Ti3PtSe8 (P-3m1)

This crystal was derived from Hf3PtSe8 (P-3m1; itself made from HfSe2 by substitution) by replacing Hf by Ti.

How was it computed?
Our DFT code relaxed the cell in r2SCAN+D3(BJ), with our DFT code's soft PAW datasets, plane waves to 500 eV, Gaussian smearing of 0.1 eV. A copy was also relaxed with the hybrid HSE06+D3(BJ) (our DFT code) and rVV10 (our DFT code).

Computing times, on virtual CPUs of a shared AMD EPYC server
Method | k-points | One run
r2SCAN+D3(BJ) (our DFT code) | 10×10×2 | 66 s on 1 CPU
rVV10 (our DFT code) | 10×10×2 | 54 s on 1 CPU
r2SCAN+rVV10 (VASP) | 10×10×2 | not given
HSE06+D3(BJ) (our DFT code) | 10×10×2 | 44 s on 12 CPUs
One run is the wall time to compute the 12-atom cell from scratch, at fixed geometry with those k-points, plus any analysis of its bands, orbitals and charges, which differs between methods.

HSE06+D3(BJ) (our DFT code): In tests on layered crystals, this functional made a layer's own lattice about 1% too small, and put the layers about 3% too close. HSE06+D3(BJ) tends to make a metal's bands too wide and its moments too large, so a GGA is often nearer to measurement. The density of states is a broadened average over interpolated bands, and can be 20% or more from the value at the Fermi level itself.

Where are the atoms?
The crystal is trigonal, P-3m1 (No. 164), with a = 3.588 Å, c = 23.554 Å. Its sites are Se 2d (2/3, 1/3, 0.1827), 2d (1/3, 2/3, 0.0583), 2d (2/3, 1/3, 0.4363), 2d (1/3, 2/3, 0.3101); Ti 2c (0, 0, 0.2464), 1b (0, 0, 1/2); Pt 1a (0, 0, 0).

What does the calculation predict?
Property | Method and value
Formation energy (eV/atom) | r2SCAN+D3(BJ) gives −1.078, HSE06+D3(BJ) gives −1.063, rVV10 gives −0.887
Volume per atom (Å³) | r2SCAN+D3(BJ) gives 21.89, HSE06+D3(BJ) gives 20.37, rVV10 gives 22.60
Bulk modulus (GPa) | rVV10 gives 41
Density of states within 0.4 eV of E_F (states/eV per atom) | r2SCAN+D3(BJ) gives 0.29, HSE06+D3(BJ) gives 0.17, rVV10 gives 0.41
Shear modulus (GPa) | rVV10 gives 23
Highest phonon at Γ (cm⁻¹) | r2SCAN+D3(BJ) gives 311, HSE06+D3(BJ) gives 341, rVV10 gives 283

It has no band gap in r2SCAN+D3(BJ), and the states at the Fermi level are mainly Ti d and Se p. It has none in HSE06+D3(BJ) either. BEEF-vdW in the program VASP disagrees on the volume per atom, giving 24.42 Å³.

What is known of its stability?
At 0 K, r2SCAN+D3(BJ) finds no imaginary vibration at the zone centre.